Relaxed structures: SnGeSe4

One point defect at a time was put into a sheet of SnGeSe4: Ge vacancy; Sn vacancy. The perfect cell has 36 atoms. Its lattice was held, and the atoms relaxed.

A sheet of SnGeSe4, relaxed in PBE (GPAW):
36
Lattice="11.2418 6.5028 0 -11.2418 6.5028 0 0 0 16.164" pbc="T T F"
Se -1.874 1.18 6.512
Se 1.874 1.18 6.512
Se -3.747 4.253 6.548
Se 0 4.253 6.548
Se 3.747 4.253 6.548
Se -5.621 7.683 6.512
Se -1.874 7.683 6.512
Se 1.874 7.683 6.512
Se 5.621 7.683 6.512
Se -3.747 10.756 6.548
Se 0 10.756 6.548
Se 3.747 10.756 6.548
Sn 0 0 8.082
Ge -5.621 3.251 8.082
Ge -1.874 3.251 8.082
Ge 1.874 3.251 8.082
Ge 5.621 3.251 8.082
Sn -7.494 6.503 8.082
Sn -3.747 6.503 8.082
Sn 0 6.503 8.082
Sn 3.747 6.503 8.082
Sn 7.494 6.503 8.082
Ge -1.874 9.754 8.082
Ge 1.874 9.754 8.082
Se -3.747 2.25 9.616
Se 0 2.25 9.616
Se 3.747 2.25 9.616
Se -3.747 8.753 9.616
Se 0 8.753 9.616
Se 3.747 8.753 9.616
Se -5.621 5.323 9.652
Se -1.874 5.323 9.652
Se 1.874 5.323 9.652
Se 5.621 5.323 9.652
Se -1.874 11.826 9.652
Se 1.874 11.826 9.652

A neutral Ge vacancy in a sheet of SnGeSe4, 36-atom cell, relaxed in PBE (GPAW):
35
Lattice="11.2418 6.5028 0 -11.2418 6.5028 0 0 0 16.164" pbc="T T F"
Se -2.044 7.787 6.401
Se 5.792 7.787 6.401
Se -9.368 7.176 6.473
Se 1.874 7.733 6.463
Se -1.817 1.26 6.606
Se 0.004 4.322 6.599
Se 3.743 4.322 6.599
Se -3.726 4.354 6.598
Se 7.473 4.354 6.598
Se -5.677 7.763 6.606
Se -7.457 4.344 6.657
Se -0.037 10.847 6.657
Sn -0.184 6.664 7.799
Sn 3.931 6.664 7.799
Ge -5.585 3.344 8.099
Ge -1.847 3.337 8.131
Ge 5.595 3.337 8.131
Sn -3.786 6.577 8.134
Sn 7.533 6.577 8.134
Ge -1.909 9.847 8.099
Ge 1.874 9.823 8.17
Sn 0.022 0.061 8.257
Sn -7.517 6.563 8.257
Se 1.874 3.412 8.357
Se -1.762 5.453 9.64
Se 5.51 5.453 9.64
Se 0.061 8.653 9.591
Se 3.687 8.653 9.591
Se -3.77 2.327 9.652
Se -3.724 8.829 9.652
Se -0.035 2.319 9.756
Se 3.782 2.319 9.756
Se -5.582 5.387 9.767
Se 1.874 11.801 9.82
Se -1.912 11.889 9.767

A neutral Sn vacancy in a sheet of SnGeSe4, 36-atom cell, relaxed in PBE (GPAW):
35
Lattice="11.2418 6.5028 0 -11.2418 6.5028 0 0 0 16.164" pbc="T T F"
Se -1.194 1.274 6.443
Se 1.194 1.274 6.443
Se 0 10.489 6.441
Se 0 4.45 6.503
Se -5.751 7.652 6.513
Se -1.953 7.682 6.498
Se 1.953 7.682 6.498
Se 5.751 7.652 6.513
Se -3.726 4.183 6.576
Se 3.726 4.183 6.576
Se -3.607 10.814 6.561
Se 3.607 10.814 6.561
Ge -1.745 9.7 8.035
Ge 1.745 9.7 8.035
Ge -5.621 3.251 8.082
Ge -1.745 3.305 8.129
Ge 1.745 3.305 8.129
Ge 5.621 3.251 8.082
Sn -7.657 6.503 8.082
Sn -3.793 6.503 8.082
Sn 0 6.503 8.082
Sn 3.793 6.503 8.082
Sn 7.657 6.503 8.082
Se -3.607 2.191 9.603
Se 3.607 2.191 9.603
Se -3.726 8.822 9.588
Se 3.726 8.822 9.588
Se 0 2.516 9.723
Se -1.953 5.324 9.666
Se 1.953 5.324 9.666
Se -5.751 5.353 9.651
Se 5.751 5.353 9.651
Se 0 8.556 9.661
Se -1.194 11.731 9.721
Se 1.194 11.731 9.721
